Crystal record: Re4S5Se3 (Pm)

Re4S5Se3 was derived from Mo4S5Se3 (Pm; itself made from MoS2 by substitution) by replacing Mo by Re.

The geometry is from PBE+D3(BJ) (VASP, 450 eV cutoff) under symmetry constraints.

Computing times, on virtual CPUs of a shared server
Method | k-points | One run
PBE+D3(BJ) (VASP) | 6×9×3 | 4.2 min on 2 CPUs
r2SCAN+rVV10 (VASP) | 6×9×3 | 5.3 min on 4 CPUs
One run is the wall time to compute the 12-atom cell from scratch, at fixed geometry with those k-points, plus any analysis of its bands, orbitals and charges, which differs between methods.

The density of states is a broadened average over interpolated bands, and can be 20% or more from the value at the Fermi level itself. The formation energy's elemental references include the S8 molecule.

The crystal is monoclinic, Pm (No. 6), with a = 5.747 Å, b = 3.053 Å, c = 12.519 Å, β = 90.9°. Its sites are S 1b (0.649, 1/2, 0.6078), 1a (0.851, 0, 0.3907), 1a (0.849, 0, 0.1199), 1a (0.135, 0, 0.6332), 1b (0.367, 1/2, 0.3640); Se 1b (0.650, 1/2, 0.8927), 1a (0.138, 0, 0.8670), 1b (0.361, 1/2, 0.1305); Re 1b (0.722, 1/2, 0.2555), 1a (0.778, 0, 0.7409), 1a (0.137, 0, 0.2565), 1b (0.363, 1/2, 0.7415).

Property | PBE+D3(BJ)
Formation energy (eV/atom) | −0.362
Volume per atom (Å³) | 18.30
Density of states within 0.4 eV of E_F (states/eV per atom) | 0.30

It has no band gap in PBE+D3(BJ), and the states at the Fermi level are mainly Re d.